Relaxed structures: ZrPdIn2

The outermost plane of In on both faces of a (001) film of ZrPdIn2 was replaced by Al, Ga or Tl. The film has 12 atoms in its cell. They relaxed, at the in-plane lattice that an earlier step gave it.

A (001) film of ZrPdIn2, about 10 Å thick (on the ordered crystal's own axes), relaxed in PBEsol:
12
Lattice="4.4005 0 0 -2.2003 5.1922 0 0 0 22.8174" pbc="T T F"
In 2.2 0.856 6.54
Pd 0 2.198 7.85
Zr 2.2 4.528 8.072
In 2.2 1.506 9.362
In 0 3.903 9.953
Zr 0 0.85 11.409
Pd 2.2 3.19 11.409
In 0 3.903 12.864
In 2.2 1.506 13.456
Zr 2.2 4.528 14.745
Pd 0 2.198 14.967
In 2.2 0.856 16.277

A (001) film of ZrPdIn2, about 10 Å thick (on the ordered crystal's own axes), relaxed in r2SCAN:
12
Lattice="4.4005 0 0 -2.2003 5.1922 0 0 0 22.8174" pbc="T T F"
In 2.2 0.887 6.46
Pd 0 2.237 7.78
Zr 2.2 4.524 7.992
In 2.2 1.495 9.311
In 0 3.89 9.935
Zr 0 0.822 11.409
Pd 2.2 3.136 11.409
In 0 3.89 12.883
In 2.2 1.495 13.506
Zr 2.2 4.524 14.825
Pd 0 2.237 15.038
In 2.2 0.887 16.357

A (001) film of ZrPdIn2, about 10 Å thick (on the ordered crystal's own axes), with Al for the outermost In, relaxed in PBEsol:
12
Lattice="4.4005 0 0 -2.2003 5.1922 0 0 0 22.7379" pbc="T T F"
Al 2.2 1.121 6.768
Pd 0 2.077 7.783
Zr 2.2 4.474 7.948
In 2.2 1.474 9.4
In 0 3.85 9.871
Zr 0 0.8 11.369
Pd 2.2 3.231 11.369
In 0 3.85 12.867
In 2.2 1.474 13.338
Zr 2.2 4.474 14.79
Pd 0 2.077 14.955
Al 2.2 1.121 15.97

A (001) film of ZrPdIn2, about 10 Å thick (on the ordered crystal's own axes), with Al for the outermost In, relaxed in r2SCAN:
12
Lattice="4.4005 0 0 -2.2003 5.1922 0 0 0 22.7379" pbc="T T F"
Al 2.2 1.158 6.707
Pd 0 2.104 7.71
Zr 2.2 4.475 7.853
In 2.2 1.461 9.357
In 0 3.831 9.846
Zr 0 0.775 11.369
Pd 2.2 3.189 11.369
In 0 3.831 12.892
In 2.2 1.461 13.381
Zr 2.2 4.475 14.885
Pd 0 2.104 15.028
Al 2.2 1.158 16.031

A (001) film of ZrPdIn2, about 10 Å thick (on the ordered crystal's own axes), with Ga for the outermost In, relaxed in PBEsol:
12
Lattice="4.4005 0 0 -2.2003 5.1922 0 0 0 22.7379" pbc="T T F"
Ga 2.2 0.886 6.806
Pd 0 2.077 7.845
Zr 2.2 4.489 7.95
In 2.2 1.543 9.4
In 0 3.924 9.878
Zr 0 0.885 11.369
Pd 2.2 3.301 11.369
In 0 3.924 12.859
In 2.2 1.543 13.338
Zr 2.2 4.489 14.788
Pd 0 2.077 14.893
Ga 2.2 0.886 15.931

A (001) film of ZrPdIn2, about 10 Å thick (on the ordered crystal's own axes), with Ga for the outermost In, relaxed in r2SCAN:
12
Lattice="4.4005 0 0 -2.2003 5.1922 0 0 0 22.7379" pbc="T T F"
Ga 2.2 0.924 6.744
Pd 0 2.093 7.78
Zr 2.2 4.484 7.849
In 2.2 1.534 9.362
In 0 3.91 9.851
Zr 0 0.866 11.369
Pd 2.2 3.27 11.369
In 0 3.91 12.887
In 2.2 1.534 13.375
Zr 2.2 4.484 14.889
Pd 0 2.093 14.958
Ga 2.2 0.924 15.994

A (001) film of ZrPdIn2, about 10 Å thick (on the ordered crystal's own axes), with Tl for the outermost In, relaxed in PBEsol:
12
Lattice="4.4005 0 0 -2.2003 5.1922 0 0 0 22.7379" pbc="T T F"
Tl 2.2 0.662 6.325
Pd 0 2.281 7.831
Zr 2.2 4.602 8.102
In 2.2 1.529 9.249
In 0 3.935 9.939
Zr 0 0.861 11.369
Pd 2.2 3.144 11.369
In 0 3.935 12.799
In 2.2 1.529 13.489
Zr 2.2 4.602 14.636
Pd 0 2.281 14.907
Tl 2.2 0.662 16.413

A (001) film of ZrPdIn2, about 10 Å thick (on the ordered crystal's own axes), with Tl for the outermost In, relaxed in r2SCAN:
12
Lattice="4.4005 0 0 -2.2003 5.1922 0 0 0 22.7379" pbc="T T F"
Tl 2.2 0.658 6.204
Pd 0 2.341 7.775
Zr 2.2 4.605 8.05
In 2.2 1.523 9.185
In 0 3.929 9.93
Zr 0 0.833 11.369
Pd 2.2 3.079 11.369
In 0 3.929 12.808
In 2.2 1.523 13.552
Zr 2.2 4.605 14.688
Pd 0 2.341 14.963
Tl 2.2 0.658 16.534
